Relaxed structures: Hf2TiCN2

In Hf2TiCN2, one C atom in 4 was replaced by B, P or Ge. All runs used one cell of 24 atoms, in which the atoms and the lattice relaxed.

Hf2TiCN2 (P3m1), relaxed in r2SCAN (VASP):
{"group": "P3m1", "cell": {"a": 3.177, "c": 7.686}, "sites": [["C", "1b", "1/3", "2/3", 0.1763], ["Hf", "1a", 0, 0, 0.0112], ["Hf", "1b", "1/3", "2/3", 0.6569], ["N", "1a", 0, 0, 0.5004], ["N", "1c", "2/3", "1/3", 0.8259], ["Ti", "1c", "2/3", "1/3", 0.3292]]}

B substituting for C in Hf2TiCN2 (P3m1), 1 in 4, relaxed in r2SCAN (VASP):
{"group": "P3m1", "cell": {"a": 6.371, "c": 7.718}, "sites": [["B", "1a", 0, 0, 0.82], ["C", "3d", 0.0001, 0.5, 0.824], ["Hf", "1a", 0, 0, 0.344], ["Hf", "1b", "1/3", "2/3", 0.988], ["Hf", "3d", 0.3351, 0.1676, 0.9908], ["Hf", "3d", 0.5, 0.0001, 0.3425], ["N", "1b", "1/3", "2/3", 0.4977], ["N", "1c", "2/3", "1/3", 0.176], ["N", "3d", 0.1672, 0.3345, 0.1758], ["N", "3d", 0.3347, 0.1673, 0.4979], ["Ti", "1c", "2/3", "1/3", 0.672], ["Ti", "3d", 0.1687, 0.3374, 0.6698]]}

B substituting for C in Hf2TiCN2 (P3m1), 1 in 4, relaxed in PBEsol (VASP):
{"group": "P3m1", "cell": {"a": 6.331, "c": 7.662}, "sites": [["B", "1a", 0, 0, 0.8188], ["C", "3d", 0.5001, 0.0001, 0.8227], ["Hf", "1a", 0, 0, 0.3441], ["Hf", "1b", "1/3", "2/3", 0.9892], ["Hf", "3d", 0.3358, 0.1679, 0.9921], ["Hf", "3d", 0.5001, 0.0001, 0.3427], ["N", "1b", "1/3", "2/3", 0.501], ["N", "1c", "2/3", "1/3", 0.1747], ["N", "3d", 0.1671, 0.3342, 0.1744], ["N", "3d", 0.3345, 0.1673, 0.5013], ["Ti", "1c", "2/3", "1/3", 0.6702], ["Ti", "3d", 0.1693, 0.3386, 0.6676]]}

P substituting for C in Hf2TiCN2 (P3m1), 1 in 4, relaxed in r2SCAN (VASP):
{"group": "P3m1", "cell": {"a": 6.447, "c": 7.759}, "sites": [["C", "3d", 0.5001, 0.0001, 0.8281], ["Hf", "1a", 0, 0, 0.3504], ["Hf", "1b", "1/3", "2/3", 0.9936], ["Hf", "3d", 0.0019, 0.501, 0.3421], ["Hf", "3d", 0.3458, 0.1729, 0.9978], ["N", "1b", "1/3", "2/3", 0.4904], ["N", "1c", "2/3", "1/3", 0.1766], ["N", "3d", 0.1649, 0.3299, 0.176], ["N", "3d", 0.3397, 0.1698, 0.4947], ["P", "1a", 0, 0, 0.8027], ["Ti", "1c", "2/3", "1/3", 0.6718], ["Ti", "3d", 0.187, 0.374, 0.6662]]}

P substituting for C in Hf2TiCN2 (P3m1), 1 in 4, relaxed in PBEsol (VASP):
{"group": "P3m1", "cell": {"a": 6.405, "c": 7.698}, "sites": [["C", "3d", 0, 0.5, 0.8264], ["Hf", "1a", 0, 0, 0.3503], ["Hf", "1b", "1/3", "2/3", 0.9943], ["Hf", "3d", 0.0021, 0.5011, 0.342], ["Hf", "3d", 0.3451, 0.1726, 0.9992], ["N", "1b", "1/3", "2/3", 0.493], ["N", "1c", "2/3", "1/3", 0.1766], ["N", "3d", 0.1648, 0.3295, 0.1746], ["N", "3d", 0.3394, 0.1697, 0.4992], ["P", "1a", 0, 0, 0.8015], ["Ti", "1c", "2/3", "1/3", 0.6696], ["Ti", "3d", 0.1865, 0.373, 0.6636]]}

Ge substituting for C in Hf2TiCN2 (P3m1), 1 in 4, relaxed in r2SCAN (VASP):
{"group": "P3m1", "cell": {"a": 6.479, "c": 7.776}, "sites": [["C", "3d", 0.5004, 0.0009, 0.8287], ["Ge", "1a", 0, 0, 0.7984], ["Hf", "1a", 0, 0, 0.3532], ["Hf", "1b", "1/3", "2/3", 0.992], ["Hf", "3d", 0.0017, 0.5008, 0.3419], ["Hf", "3d", 0.3468, 0.1734, 0.9993], ["N", "1b", "1/3", "2/3", 0.4883], ["N", "1c", "2/3", "1/3", 0.1781], ["N", "3d", 0.1655, 0.3309, 0.1776], ["N", "3d", 0.341, 0.1705, 0.4922], ["Ti", "1c", "2/3", "1/3", 0.6732], ["Ti", "3d", 0.1897, 0.3794, 0.6658]]}

Ge substituting for C in Hf2TiCN2 (P3m1), 1 in 4, relaxed in PBEsol (VASP):
{"group": "P3m1", "cell": {"a": 6.435, "c": 7.714}, "sites": [["C", "3d", 0.5002, 0.0005, 0.8267], ["Ge", "1a", 0, 0, 0.7984], ["Hf", "1a", 0, 0, 0.3526], ["Hf", "1b", "1/3", "2/3", 0.9927], ["Hf", "3d", 0.0017, 0.5009, 0.342], ["Hf", "3d", 0.3471, 0.1735, 0.0009], ["N", "1b", "1/3", "2/3", 0.4914], ["N", "1c", "2/3", "1/3", 0.1781], ["N", "3d", 0.1653, 0.3307, 0.1761], ["N", "3d", 0.3402, 0.1701, 0.4971], ["Ti", "1c", "2/3", "1/3", 0.671], ["Ti", "3d", 0.1889, 0.3778, 0.6625]]}
